Relaxed structures from a DFT study of In2O3 (Ia-3) with Y on 3.12% of the In sites (9.5×10²⁰ cm⁻³); periodic array of neutral dopants, site beside 6 O, at the undoped r2SCAN lattice

They can include metastable forms, forms that only their symmetry keeps from distorting, and reference structures, such as a clean host or a free molecule. Many lattices were held, and may come from another functional.

A doped cell (31 In, 48 O and 1 Y atoms), relaxed in r2SCAN on the undoped crystal's lattice:
80
Lattice="10.1568 0 0 0 10.1568 0 0 0 10.1568" pbc="T T T"
Y 0 0 0
In 5.078 0 0
In 0 5.078 0
In 5.078 5.078 0
In 7.604 7.265 0.011
In 2.561 7.938 0.014
O 3.644 1.336 0.973
O 6.492 3.742 0.97
O 1.42 6.41 0.973
O 8.681 8.79 1.019
O 0.973 3.644 1.336
O 6.042 6.494 1.347
O 4.126 8.73 1.342
O 6.41 0.973 1.42
O 9.138 1.476 1.367
O 3.738 4.108 1.422
O 8.815 6.031 1.426
O 1.367 9.138 1.476
In 5.072 2.537 2.196
In 10.143 7.596 2.218
In 2.196 5.072 2.537
In 7.271 5.074 2.542
In 7.938 0.014 2.561
In 2.892 10.146 2.552
In 10.146 2.552 2.892
In 5.083 7.614 2.886
O 1.336 0.973 3.644
O 4.108 1.422 3.738
O 6.044 3.652 3.737
O 8.81 4.114 3.663
O 3.737 6.044 3.652
O 0.97 6.492 3.742
O 9.184 8.737 3.747
O 6.415 9.186 3.664
O 8.73 1.342 4.126
O 1.422 3.738 4.108
O 6.504 6.419 4.113
O 3.663 8.81 4.114
In 0 0 5.078
In 5.078 0 5.078
In 2.537 2.196 5.072
In 7.614 2.886 5.083
In 0 5.078 5.078
In 5.078 5.078 5.078
In 2.542 7.271 5.074
In 7.62 7.961 5.085
O 6.494 1.347 6.042
O 3.652 3.737 6.044
O 8.735 6.419 6.048
O 1.426 8.815 6.031
O 0.973 1.42 6.41
O 9.186 3.664 6.415
O 4.113 6.504 6.419
O 6.048 8.735 6.419
O 3.742 0.97 6.492
O 6.419 4.113 6.504
O 1.347 6.042 6.494
O 8.821 9.183 6.513
In 5.074 2.542 7.271
In 0.011 7.604 7.265
In 7.265 0.011 7.604
In 2.886 5.083 7.614
In 7.961 5.085 7.62
In 2.218 10.143 7.596
In 0.014 2.561 7.938
In 5.085 7.62 7.961
O 8.79 1.019 8.681
O 1.342 4.126 8.73
O 6.419 6.048 8.735
O 3.747 9.184 8.737
O 6.031 1.426 8.815
O 4.114 3.663 8.81
O 9.183 6.513 8.821
O 1.019 8.681 8.79
O 1.476 1.367 9.138
O 8.737 3.747 9.184
O 3.664 6.415 9.186
O 6.513 8.821 9.183
In 7.596 2.218 10.143
In 2.552 2.892 10.146

A doped cell (31 In, 48 O and 1 Y atoms), relaxed in r2SCAN on the undoped crystal's lattice:
80
Lattice="10.1568 0 0 0 10.1568 0 0 0 10.1568" pbc="T T T"
In 0.005 0.004 0.001
In 5.085 0.01 0.002
In 7.628 2.195 0.009
In 2.54 2.889 -0.001
In 0.013 5.095 0.016
In 5.055 5.099 0.016
In 7.61 7.3 0.026
In 2.538 7.973 0.008
O 3.659 1.348 0.968
O 6.501 3.746 0.956
O 1.43 6.429 0.983
O 8.739 8.827 0.981
O 9.196 1.424 1.342
O 0.976 3.66 1.343
O 4.116 8.739 1.345
O 6.427 0.974 1.426
O 3.736 4.113 1.428
O 8.814 6.056 1.434
O 6.046 6.509 1.36
O 1.345 9.194 1.427
In 5.081 2.541 2.188
In 0.005 7.622 2.202
In 2.89 0.003 2.54
In 7.967 0.002 2.541
In 2.197 5.08 2.542
In 7.273 5.08 2.541
In 0.004 2.539 2.879
In 5.079 7.62 2.894
O 8.814 4.105 3.649
O 1.345 0.967 3.653
O 4.116 1.423 3.736
O 6.047 3.653 3.722
O 3.736 6.048 3.655
O 0.976 6.501 3.739
O 9.196 8.737 3.739
O 6.426 9.187 3.654
O 8.739 1.334 4.1
O 1.428 3.732 4.1
O 6.5 6.414 4.125
O 3.657 8.814 4.113
In 0.006 0.001 5.079
In 2.539 2.188 5.073
In 7.61 2.862 5.057
In 0.012 5.066 5.067
In 5.056 5.063 5.066
In 2.54 7.272 5.083
In 7.627 7.966 5.072
In 5.084 10.151 5.079
O 6.505 1.33 6.044
O 3.625 3.733 6.049
O 8.771 6.439 6.02
O 1.433 8.816 6.048
O 0.985 1.41 6.422
O 9.206 3.594 6.379
O 4.108 6.499 6.423
O 6.054 8.725 6.424
O 3.744 0.962 6.498
O 6.371 4.081 6.471
O 1.335 6.044 6.506
O 8.82 9.193 6.503
In 5.061 2.53 7.269
In 0.015 7.636 7.279
In 2.205 0.002 7.619
In 7.278 0.002 7.618
In 2.878 5.08 7.619
Y 7.958 5.08 7.62
In 0.016 2.526 7.959
In 5.062 7.631 7.969
O 8.821 0.969 8.734
O 1.335 4.117 8.733
O 3.744 9.199 8.74
O 6.055 1.437 8.813
O 4.108 3.662 8.816
O 6.372 6.082 8.769
O 0.985 8.751 8.815
O 9.206 6.567 8.86
O 1.433 1.346 9.191
O 8.77 3.723 9.219
O 3.625 6.427 9.19
O 6.506 8.832 9.193
